Relaxed structures: BAsO4

One point defect at a time was put into BAsO4: As-on-B antisite; O vacancy; B-on-As antisite. The perfect cell has 30 atoms. Its lattice was held, and the atoms relaxed.

A neutral As-on-B antisite in BAsO4 (I-4), 30-atom cell, relaxed in r2SCAN (VASP):
{"group": "C2", "cell": {"a": 14.216, "b": 6.824, "c": 10.052, "beta": 135.0}, "sites": [["As", "2a", 0, 0.0216, 0], ["As", "2b", 0, 0.209, 0.5], ["As", "4c", 0.1098, 0.6955, 0.3105], ["As", "4c", 0.2368, 0.2002, 0.1323], ["B", "4c", 0.0909, 0.4352, 0.8051], ["B", "4c", 0.1908, 0.9609, 0.5969], ["O", "4c", 0.0121, 0.8372, 0.8785], ["O", "4c", 0.0399, 0.5265, 0.3421], ["O", "4c", 0.077, 0.0829, 0.4532], ["O", "4c", 0.0957, 0.3067, 0.928], ["O", "4c", 0.1157, 0.3312, 0.7045], ["O", "4c", 0.1586, 0.8646, 0.6921], ["O", "4c", 0.1877, 0.5791, 0.2619], ["O", "4c", 0.1938, 0.5839, 0.9294], ["O", "4c", 0.197, 0.0361, 0.2105], ["O", "4c", 0.2177, 0.8281, 0.511]]}

A neutral As-on-B antisite in BAsO4 (I-4), 30-atom cell, relaxed in PBEsol (Quantum ESPRESSO):
{"group": "C2", "cell": {"a": 14.3, "b": 6.814, "c": 10.112, "beta": 135.0}, "sites": [["As", "2a", 0, 0.5918, 0], ["As", "2b", 0, 0.2747, 0.5], ["As", "4c", 0.1047, 0.0992, 0.3671], ["As", "4c", 0.2014, 0.6046, 0.811], ["B", "4c", 0.0941, 0.8385, 0.903], ["B", "4c", 0.2138, 0.3659, 0.3042], ["O", "4c", 0.0157, 0.2628, 0.7127], ["O", "4c", 0.0335, 0.9319, 0.1902], ["O", "4c", 0.0726, 0.7209, 0.7605], ["O", "4c", 0.089, 0.4687, 0.2071], ["O", "4c", 0.1262, 0.7176, 0.0487], ["O", "4c", 0.1354, 0.4623, 0.6206], ["O", "4c", 0.1679, 0.9947, 0.5744], ["O", "4c", 0.1954, 0.277, 0.1552], ["O", "4c", 0.2057, 0.9717, 0.9855], ["O", "4c", 0.2375, 0.2174, 0.4305]]}

A neutral O vacancy in BAsO4 (I-4), 30-atom cell, relaxed in r2SCAN (VASP):
29
Lattice="0 0 -6.8237 2.2477 6.7432 3.4119 6.7432 -2.2477 3.4119" pbc="T T T"
B 2.16 -0.085 -5.123
O 1.495 0.979 -4.279
As 2.283 2.186 -3.419
O 5.513 -1.575 -2.541
O 3.509 1.5 -2.483
O 5.501 2.968 -2.494
O 3.406 5.997 -2.44
O 1.14 2.855 -2.308
B 4.499 2.256 -1.689
O 5.198 1.247 -0.885
O 3.776 3.242 -0.895
O 5.196 5.724 -0.883
As 0.102 0.142 -0.161
As 4.408 -0.008 -0.057
As 4.499 4.474 0.024
O 5.775 -0.576 0.836
O 3.19 0.677 0.888
O 5.749 3.735 0.901
O 3.266 5.182 0.947
B 6.597 0.339 1.475
B 6.809 4.474 1.637
B 2.236 4.504 1.769
O 6.034 1.066 2.497
O 2.967 3.438 2.521
O 7.5 3.488 2.512
O 6.023 5.448 2.493
As 6.784 2.301 3.456
O 7.983 1.503 4.332
O 8.299 3.198 5.986

A neutral B-on-As antisite in BAsO4 (I-4), 30-atom cell, spin-polarized, relaxed in r2SCAN (VASP):
{"group": "I-4", "cell": {"a": 10.052, "c": 6.824}, "sites": [["As", "8g", 0.1053, 0.7004, 0.4919], ["B", "2a", 0, 0, 0], ["B", "2c", 0, 0.5, 0.25], ["B", "8g", 0.0877, 0.1919, 0.7612], ["O", "8g", 0.0175, 0.3785, 0.3672], ["O", "8g", 0.0315, 0.8137, 0.6385], ["O", "8g", 0.0634, 0.9092, 0.1362], ["O", "8g", 0.0778, 0.3068, 0.8958], ["O", "8g", 0.2121, 0.7867, 0.3482]]}

A neutral B-on-As antisite in BAsO4 (I-4), 30-atom cell, spin-polarized, relaxed in PBEsol (Quantum ESPRESSO):
{"group": "I-4", "cell": {"a": 10.112, "c": 6.814}, "sites": [["As", "8g", 0.105, 0.2996, 0.4913], ["B", "2a", 0, 0, 0], ["B", "2c", 0, 0.5, 0.25], ["B", "8g", 0.0877, 0.8083, 0.7625], ["O", "8g", 0.0201, 0.6211, 0.3665], ["O", "8g", 0.0312, 0.184, 0.639], ["O", "8g", 0.0644, 0.0904, 0.1354], ["O", "8g", 0.0755, 0.6932, 0.8959], ["O", "8g", 0.2132, 0.7863, 0.6545]]}
